Relaxed structures: Zn2In3

The outermost plane of In on both faces of a (100) film of Zn2In3 was replaced by Mg, Al or Ga. The film has 15 atoms in its cell. They relaxed, at the in-plane lattice that an earlier step gave it.

A (100) film of Zn2In3, about 11 Å thick, relaxed in PBEsol:
15
Lattice="7.1758 0 0 0 4.1429 0 0 0 22.6934" pbc="T T F"
In 2.692 2.071 6.617
Zn 4.666 0 7.016
In 0.198 0 7.44
Zn 2.722 0 8.751
In 4.922 2.071 9.107
In 1.227 2.071 10.065
Zn 6.385 0 10.356
In 3.588 0 11.347
Zn 0.791 0 12.338
In 5.949 2.071 12.628
In 2.254 2.071 13.587
Zn 4.454 0 13.943
In 6.978 0 15.254
Zn 2.51 0 15.677
In 4.484 2.071 16.077

A (100) film of Zn2In3, about 11 Å thick, relaxed in r2SCAN:
15
Lattice="7.1758 0 0 0 4.1429 0 0 0 22.6934" pbc="T T F"
In 2.833 2.071 6.558
Zn 4.798 0 7.028
In 0.32 0 7.337
Zn 2.783 0 8.712
In 4.946 2.071 9.134
In 1.265 2.071 10.023
Zn 6.449 0 10.312
In 3.588 0 11.347
Zn 0.727 0 12.381
In 5.911 2.071 12.671
In 2.23 2.071 13.559
Zn 4.393 0 13.981
In 6.855 0 15.356
Zn 2.378 0 15.666
In 4.343 2.071 16.135

A (100) film of Zn2In3, about 11 Å thick, with Mg for the outermost In, relaxed in PBEsol:
15
Lattice="7.1758 0 0 0 4.1429 0 0 0 22.4649" pbc="T T F"
Mg 2.446 2.071 6.791
Zn 4.534 0 6.913
In 0.077 0 7.359
Zn 2.651 0 8.664
In 4.928 2.071 8.914
In 1.218 2.071 10.021
Zn 6.353 0 10.243
In 3.588 0 11.232
Zn 0.823 0 12.222
In 5.958 2.071 12.444
In 2.248 2.071 13.551
Zn 4.524 0 13.801
In 7.099 0 15.106
Zn 2.642 0 15.552
Mg 4.73 2.071 15.674

A (100) film of Zn2In3, about 11 Å thick, with Mg for the outermost In, relaxed in r2SCAN:
15
Lattice="7.1758 0 0 0 4.1429 0 0 0 22.4649" pbc="T T F"
Mg 2.672 2.071 6.755
Zn 4.777 0 6.991
In 0.305 0 7.151
Zn 2.757 0 8.62
In 4.986 2.071 8.977
In 1.286 2.071 9.948
Zn 6.45 0 10.189
In 3.588 0 11.232
Zn 0.726 0 12.276
In 5.89 2.071 12.517
In 2.19 2.071 13.488
Zn 4.419 0 13.845
In 6.871 0 15.314
Zn 2.399 0 15.474
Mg 4.504 2.071 15.71

A (100) film of Zn2In3, about 11 Å thick, with Al for the outermost In, relaxed in PBEsol:
15
Lattice="7.1758 0 0 0 4.1429 0 0 0 22.4649" pbc="T T F"
Zn 4.489 0 6.806
Al 2.66 2.071 6.916
In 0.162 0 7.198
Zn 2.67 0 8.648
In 4.947 2.071 8.96
In 1.271 2.071 10.011
Zn 6.431 0 10.186
In 3.588 0 11.232
Zn 0.745 0 12.279
In 5.905 2.071 12.454
In 2.229 2.071 13.505
Zn 4.506 0 13.817
In 7.013 0 15.267
Al 4.516 2.071 15.549
Zn 2.687 0 15.659

A (100) film of Zn2In3, about 11 Å thick, with Al for the outermost In, relaxed in r2SCAN:
15
Lattice="7.1758 0 0 0 4.1429 0 0 0 22.4649" pbc="T T F"
Zn 4.624 0 6.786
Al 2.807 2.071 6.879
In 0.299 0 7.066
Zn 2.743 0 8.595
In 4.97 2.071 8.995
In 1.301 2.071 9.926
Zn 6.488 0 10.151
In 3.588 0 11.232
Zn 0.688 0 12.314
In 5.875 2.071 12.539
In 2.205 2.071 13.47
Zn 4.433 0 13.87
In 6.877 0 15.399
Al 4.369 2.071 15.586
Zn 2.552 0 15.679

A (100) film of Zn2In3, about 11 Å thick, with Ga for the outermost In, relaxed in PBEsol:
15
Lattice="7.1758 0 0 0 4.1429 0 0 0 22.4649" pbc="T T F"
Zn 4.58 0 6.846
Ga 2.766 2.071 6.808
In 0.193 0 7.265
Zn 2.69 0 8.619
In 4.946 2.071 8.99
In 1.277 2.071 9.998
Zn 6.423 0 10.212
In 3.588 0 11.232
Zn 0.753 0 12.253
In 5.899 2.071 12.467
In 2.23 2.071 13.475
Zn 4.486 0 13.846
In 6.983 0 15.2
Zn 2.595 0 15.619
Ga 4.41 2.071 15.657

A (100) film of Zn2In3, about 11 Å thick, with Ga for the outermost In, relaxed in r2SCAN:
15
Lattice="7.1758 0 0 0 4.1429 0 0 0 22.4649" pbc="T T F"
Zn 4.724 0 6.839
Ga 2.933 2.071 6.759
In 0.326 0 7.157
Zn 2.763 0 8.566
In 4.978 2.071 9.018
In 1.329 2.071 9.963
Zn 6.5 0 10.161
In 3.588 0 11.232
Zn 0.676 0 12.304
In 5.847 2.071 12.502
In 2.198 2.071 13.447
Zn 4.413 0 13.899
In 6.85 0 15.308
Zn 2.452 0 15.626
Ga 4.243 2.071 15.706
